Computed properties of NaBaAgHfS4 (P-42c)

NaBaAgHfS4 was modelled from NaBaAgSnS4 (I-4) by replacing Sn by Hf, then rearranging the Na and Ag atoms into a pattern of space group P-42c.

Method
Structure relaxed by HSE06 in the program VASP. Also run on that structure: SCAN (VASP). Relaxed separately: r2SCAN (VASP) and the machine-learned potential MACE-MPA-0.

Computing times, on virtual CPUs of a shared Intel Xeon server
Method | k-points | One run
HSE06 (VASP) | 2×2×2 | not given
r2SCAN (VASP) | 4×4×3 | not given
SCAN (VASP) | 4×4×3 | not given
TASK (GPAW) | 4×4×3 | 6.9 min on 6 CPUs
DSH (VASP) | 2×2×2 | not given
MACE-MPA-0 | n/a | under 1 s on 1 CPU
One run is the wall time to compute the 16-atom cell from scratch, at fixed geometry with those k-points, plus any analysis of its bands, orbitals and charges, which differs between methods. One run of DSH (VASP) leaves out the run for its permittivity. Semilocal runs correct the energies, forces and stresses of HSE06 (VASP) for a coarse k-mesh, and a single run's time leaves them out.

The formation energy's elemental references include the S8 molecule. The HSE06 k-mesh is coarse, which can put its gap about 0.05 eV off.

Properties
Property | Method and value
Band gap (eV) | HSE06 gives 2.68, r2SCAN gives 2.02, SCAN gives 1.99
Formation energy (eV/atom) | HSE06 gives −1.475, r2SCAN gives −1.567, MACE-MPA-0 gives −1.329
Volume per atom (Å³) | HSE06 gives 25.97, r2SCAN gives 25.79, MACE-MPA-0 gives 26.56
Harmonic-mean electron mass (m_e) | r2SCAN gives 0.868
Harmonic-mean hole mass (m_e) | r2SCAN gives 0.87

In HSE06 the gap is direct in this ordered cell; the valence edge is mainly S p and Ag d; the conduction edge is mainly Hf d and Ag s.

Stability
At 0 K, MACE-MPA-0 finds a vibration that is very soft or unstable. In HSE06 another ordering, of space group I-4, lies 6 meV/atom lower.

Structure
The crystal is tetragonal, P-42c (No. 112), with a = 7.069 Å, c = 8.316 Å. Its sites are Na 2e (0, 0, 0); Ag 2f (1/2, 1/2, 0); S 8n (0.200, 0.308, 0.087); Hf 2d (0, 1/2, 1/4); Ba 2b (1/2, 0, 1/4).